Relaxed structures from a DFT study of Ge on Mg's site in MgO (Fm-3m)

They can include metastable forms, forms that only their symmetry keeps from distorting, and reference structures, such as a clean host or a free molecule. Many lattices were held, and may come from another functional.

A supercell with the defect (1 Ge, 31 Mg and 32 O atoms, charge +2), relaxed in r2SCAN:
64
Lattice="0 8.3859 0 -8.3859 0 0 0 0 8.3859" pbc="T T T"
O -6.444 0.001 0
Mg -4.194 0.001 0
O -1.944 0.001 0
Ge -0.001 0.001 0
O -0.001 1.944 0
Mg -6.261 2.127 0
O -4.194 2.067 0
Mg -2.127 2.127 0
O -6.321 4.194 0
Mg -4.194 4.194 0
O -2.067 4.194 0
Mg -0.001 4.194 0
Mg -6.261 6.261 0
O -4.194 6.321 0
Mg -2.126 6.261 0
O -0.001 6.444 0
O -0.001 0.001 1.943
Mg -6.261 0.001 2.126
O -4.194 0.001 2.066
Mg -2.126 0.001 2.126
O -6.302 2.086 2.085
Mg -4.194 2.106 2.105
O -2.086 2.086 2.085
Mg -0.001 2.127 2.126
Mg -6.282 4.194 2.105
O -4.194 4.194 2.085
Mg -2.106 4.194 2.105
O -0.001 4.194 2.066
O -6.302 6.302 2.085
Mg -4.194 6.282 2.105
O -2.086 6.302 2.085
Mg -0.001 6.261 2.126
O -6.321 0.001 4.193
Mg -4.194 0.001 4.193
O -2.066 0.001 4.193
Mg -0.001 0.001 4.193
Mg -6.282 2.106 4.193
O -4.194 2.086 4.193
Mg -2.106 2.106 4.193
O -0.001 2.067 4.193
O -6.302 4.194 4.193
Mg -4.194 4.194 4.193
O -2.086 4.194 4.193
Mg -0.001 4.194 4.193
Mg -6.282 6.282 4.193
O -4.194 6.302 4.193
Mg -2.106 6.282 4.193
O -0.001 6.321 4.193
Mg -6.261 0.001 6.26
O -4.194 0.001 6.32
Mg -2.126 0.001 6.26
O -6.302 2.086 6.301
Mg -4.194 2.106 6.281
O -2.086 2.086 6.301
Mg -0.001 2.127 6.26
Mg -6.282 4.194 6.281
O -4.194 4.194 6.301
Mg -2.106 4.194 6.281
O -0.001 4.194 6.32
O -6.302 6.302 6.301
Mg -4.194 6.282 6.281
O -2.086 6.302 6.301
Mg -0.001 6.261 6.26
O -0.001 0.001 6.443

A supercell with the defect (1 Ge, 107 Mg and 108 O atoms, charge +2), relaxed in r2SCAN:
216
Lattice="0 12.5789 0 -12.5789 0 0 0 0 12.5789" pbc="T T T"
O -10.641 0 0
Mg -8.33 0 0
O -6.29 0 0
Mg -4.25 0 0
O -1.939 0 0
Ge 0 0 0
O 0 1.939 0
Mg -10.451 2.129 0
O -8.401 2.076 0
Mg -6.29 2.105 0
O -4.179 2.076 0
Mg -2.129 2.129 0
O -10.503 4.179 0
Mg -8.38 4.2 0
O -6.29 4.187 0
Mg -4.2 4.2 0
O -2.076 4.179 0
Mg 0 4.25 0
Mg -10.475 6.29 0
O -8.393 6.29 0
Mg -6.29 6.29 0
O -4.187 6.29 0
Mg -2.105 6.29 0
O 0 6.29 0
Mg 0 8.329 0
O -10.503 8.401 0
Mg -8.38 8.38 0
O -6.29 8.393 0
Mg -4.2 8.38 0
O -2.076 8.401 0
Mg -10.451 10.45 0
O -8.401 10.503 0
Mg -6.29 10.475 0
O -4.178 10.503 0
Mg -2.128 10.451 0
O 0 10.641 0
O 0 0 1.939
Mg -10.451 0 2.129
O -8.401 0 2.076
Mg -6.29 0 2.105
O -4.178 0 2.076
Mg -2.128 0 2.129
O -10.497 2.083 2.082
Mg -8.38 2.103 2.102
O -6.29 2.091 2.091
Mg -4.199 2.103 2.102
O -2.083 2.083 2.082
Mg 0 2.129 2.129
Mg -10.477 4.199 2.102
O -8.392 4.188 2.09
Mg -6.29 4.196 2.099
O -4.188 4.188 2.09
Mg -2.103 4.199 2.102
O 0 4.179 2.076
O -10.488 6.29 2.091
Mg -8.384 6.29 2.099
O -6.29 6.29 2.093
Mg -4.196 6.29 2.099
O -2.091 6.29 2.091
Mg 0 6.29 2.105
Mg -10.477 8.38 2.102
O -8.392 8.391 2.09
Mg -6.29 8.384 2.099
O -4.188 8.392 2.09
Mg -2.103 8.38 2.102
O 0 8.401 2.076
O -10.497 10.497 2.082
Mg -8.38 10.477 2.102
O -6.29 10.488 2.091
Mg -4.199 10.477 2.102
O -2.082 10.497 2.082
Mg 0 10.451 2.129
O -10.503 0 4.178
Mg -8.38 0 4.199
O -6.29 0 4.187
Mg -4.2 0 4.199
O -2.076 0 4.179
Mg 0 0 4.249
Mg -10.477 2.103 4.199
O -8.392 2.09 4.188
Mg -6.29 2.1 4.196
O -4.188 2.09 4.188
Mg -2.102 2.103 4.199
O 0 2.076 4.178
O -10.489 4.188 4.188
Mg -8.384 4.196 4.195
O -6.29 4.19 4.19
Mg -4.195 4.195 4.195
O -2.09 4.188 4.188
Mg 0 4.2 4.2
Mg -10.48 6.29 4.195
O -8.389 6.29 4.19
Mg -6.29 6.29 4.195
O -4.19 6.29 4.19
Mg -2.1 6.29 4.195
O 0 6.29 4.187
O -10.489 8.391 4.188
Mg -8.384 8.384 4.195
O -6.29 8.389 4.19
Mg -4.195 8.384 4.195
O -2.09 8.392 4.188
Mg 0 8.38 4.199
Mg -10.477 10.477 4.199
O -8.392 10.489 4.188
Mg -6.29 10.48 4.195
O -4.188 10.489 4.188
Mg -2.103 10.477 4.199
O 0 10.503 4.178
Mg -10.474 0 6.289
O -8.393 0 6.289
Mg -6.29 0 6.289
O -4.187 0 6.289
Mg -2.105 0 6.289
O 0 0 6.289
O -10.488 2.091 6.289
Mg -8.384 2.1 6.289
O -6.29 2.093 6.289
Mg -4.196 2.1 6.29
O -2.091 2.091 6.289
Mg 0 2.105 6.29
Mg -10.48 4.196 6.289
O -8.389 4.19 6.289
Mg -6.29 4.195 6.289
O -4.19 4.19 6.289
Mg -2.1 4.196 6.29
O 0 4.187 6.289
O -10.486 6.29 6.289
Mg -8.385 6.29 6.289
O -6.29 6.29 6.289
Mg -4.195 6.29 6.289
O -2.093 6.29 6.289
Mg 0 6.29 6.289
Mg -10.48 8.384 6.289
O -8.389 8.389 6.289
Mg -6.29 8.385 6.289
O -4.19 8.389 6.289
Mg -2.1 8.384 6.289
O 0 8.393 6.289
O -10.488 10.488 6.289
Mg -8.384 10.48 6.289
O -6.29 10.486 6.289
Mg -4.196 10.48 6.289
O -2.091 10.488 6.289
Mg 0 10.475 6.289
Mg 0 0 8.329
O -10.503 0 8.401
Mg -8.38 0 8.379
O -6.29 0 8.392
Mg -4.2 0 8.379
O -2.076 0 8.4
Mg -10.477 2.103 8.38
O -8.391 2.09 8.391
Mg -6.29 2.1 8.383
O -4.188 2.09 8.391
Mg -2.103 2.102 8.38
O 0 2.076 8.401
O -10.489 4.188 8.391
Mg -8.384 4.195 8.384
O -6.29 4.19 8.389
Mg -4.195 4.195 8.384
O -2.09 4.188 8.391
Mg 0 4.2 8.379
Mg -10.48 6.29 8.383
O -8.389 6.29 8.389
Mg -6.29 6.29 8.384
O -4.19 6.29 8.389
Mg -2.1 6.29 8.383
O 0 6.29 8.392
O -10.489 8.391 8.391
Mg -8.384 8.384 8.384
O -6.29 8.389 8.389
Mg -4.195 8.384 8.384
O -2.09 8.391 8.391
Mg 0 8.38 8.379
Mg -10.477 10.477 8.38
O -8.392 10.489 8.391
Mg -6.29 10.48 8.383
O -4.188 10.489 8.391
Mg -2.102 10.477 8.38
O 0 10.503 8.401
Mg -10.451 0 10.45
O -8.401 0 10.503
Mg -6.29 0 10.474
O -4.178 0 10.503
Mg -2.128 0 10.45
O -10.497 2.083 10.497
Mg -8.38 2.103 10.477
O -6.29 2.091 10.488
Mg -4.199 2.102 10.477
O -2.083 2.083 10.496
Mg 0 2.129 10.45
Mg -10.477 4.199 10.477
O -8.391 4.188 10.489
Mg -6.29 4.196 10.48
O -4.188 4.188 10.489
Mg -2.103 4.199 10.477
O 0 4.178 10.503
O -10.488 6.29 10.488
Mg -8.384 6.29 10.48
O -6.29 6.29 10.486
Mg -4.196 6.29 10.48
O -2.091 6.29 10.488
Mg 0 6.29 10.474
Mg -10.477 8.38 10.476
O -8.392 8.391 10.489
Mg -6.29 8.384 10.479
O -4.188 8.392 10.489
Mg -2.102 8.38 10.476
O 0 8.401 10.503
O -10.497 10.497 10.497
Mg -8.38 10.477 10.477
O -6.29 10.488 10.488
Mg -4.199 10.477 10.476
O -2.082 10.497 10.496
Mg 0 10.451 10.45
O 0 0 10.64

A supercell with the defect (1 Ge, 31 Mg and 32 O atoms, charge +2), relaxed in HSE06 with r2SCAN's correction to the forces for the k-mesh:
64
Lattice="0 8.3936 0 -8.3936 0 0 0 0 8.3936" pbc="T T T"
O -6.457 0.001 0
Mg -4.198 0.001 0
O -1.939 0.001 0
Ge -0.001 0.001 0
O -0.001 1.939 0
Mg -6.267 2.128 0
O -4.198 2.067 0
Mg -2.128 2.128 0
O -6.328 4.198 0
Mg -4.198 4.198 0
O -2.067 4.198 0
Mg -0.001 4.198 0
Mg -6.267 6.267 0
O -4.198 6.328 0
Mg -2.128 6.267 0
O -0.001 6.457 0
O -0.001 0.001 1.938
Mg -6.267 0.001 2.127
O -4.198 0.001 2.066
Mg -2.128 0.001 2.127
O -6.308 2.088 2.087
Mg -4.198 2.108 2.107
O -2.088 2.088 2.087
Mg -0.001 2.128 2.127
Mg -6.288 4.198 2.107
O -4.198 4.198 2.086
Mg -2.108 4.198 2.107
O -0.001 4.198 2.066
O -6.308 6.308 2.087
Mg -4.198 6.288 2.107
O -2.088 6.308 2.087
Mg -0.001 6.267 2.127
O -6.328 0.001 4.197
Mg -4.198 0.001 4.197
O -2.067 0.001 4.197
Mg -0.001 0.001 4.197
Mg -6.288 2.108 4.197
O -4.198 2.087 4.197
Mg -2.108 2.108 4.197
O -0.001 2.067 4.197
O -6.308 4.198 4.197
Mg -4.198 4.198 4.197
O -2.087 4.198 4.197
Mg -0.001 4.198 4.197
Mg -6.288 6.288 4.197
O -4.198 6.308 4.197
Mg -2.108 6.288 4.197
O -0.001 6.328 4.197
Mg -6.267 0.001 6.266
O -4.198 0.001 6.327
Mg -2.128 0.001 6.266
O -6.308 2.088 6.307
Mg -4.198 2.108 6.287
O -2.088 2.088 6.307
Mg -0.001 2.128 6.266
Mg -6.288 4.198 6.287
O -4.198 4.198 6.307
Mg -2.108 4.198 6.287
O -0.001 4.198 6.327
O -6.308 6.308 6.307
Mg -4.198 6.288 6.287
O -2.088 6.308 6.307
Mg -0.001 6.268 6.266
O -0.001 0.001 6.456

A supercell with the defect (1 Ge, 31 Mg and 32 O atoms, charge +2), relaxed in PBEsol with r2SCAN's correction to the forces for the k-mesh:
64
Lattice="0 8.4158 0 -8.4158 0 0 0 0 8.4158" pbc="T T T"
O -6.461 0.001 0
Mg -4.209 0.001 0
O -1.956 0.001 0
Ge -0.001 0.001 0
O -0.001 1.956 0
Mg -6.283 2.135 0
O -4.209 2.074 0
Mg -2.135 2.135 0
O -6.344 4.209 0
Mg -4.209 4.209 0
O -2.074 4.209 0
Mg -0.001 4.209 0
Mg -6.283 6.283 0
O -4.209 6.344 0
Mg -2.135 6.283 0
O -0.001 6.461 0
O -0.001 0.001 1.955
Mg -6.283 0.001 2.134
O -4.209 0.001 2.073
Mg -2.135 0.001 2.134
O -6.324 2.093 2.092
Mg -4.209 2.113 2.112
O -2.093 2.093 2.092
Mg -0.001 2.135 2.134
Mg -6.304 4.209 2.112
O -4.209 4.209 2.092
Mg -2.113 4.209 2.112
O -0.001 4.209 2.073
O -6.324 6.324 2.092
Mg -4.209 6.304 2.112
O -2.093 6.324 2.092
Mg -0.001 6.283 2.134
O -6.344 0.001 4.208
Mg -4.209 0.001 4.208
O -2.074 0.001 4.208
Mg -0.001 0.001 4.208
Mg -6.304 2.113 4.208
O -4.209 2.093 4.208
Mg -2.113 2.113 4.208
O -0.001 2.074 4.208
O -6.324 4.209 4.208
Mg -4.209 4.209 4.208
O -2.093 4.209 4.208
Mg -0.001 4.209 4.208
Mg -6.304 6.304 4.208
O -4.209 6.324 4.208
Mg -2.113 6.304 4.208
O -0.001 6.344 4.208
Mg -6.283 0.001 6.282
O -4.209 0.001 6.343
Mg -2.135 0.001 6.282
O -6.324 2.093 6.323
Mg -4.209 2.113 6.303
O -2.093 2.093 6.323
Mg -0.001 2.135 6.282
Mg -6.304 4.209 6.303
O -4.209 4.209 6.324
Mg -2.113 4.209 6.303
O -0.001 4.209 6.343
O -6.324 6.324 6.323
Mg -4.209 6.304 6.303
O -2.093 6.324 6.323
Mg -0.001 6.283 6.282
O -0.001 0.001 6.46
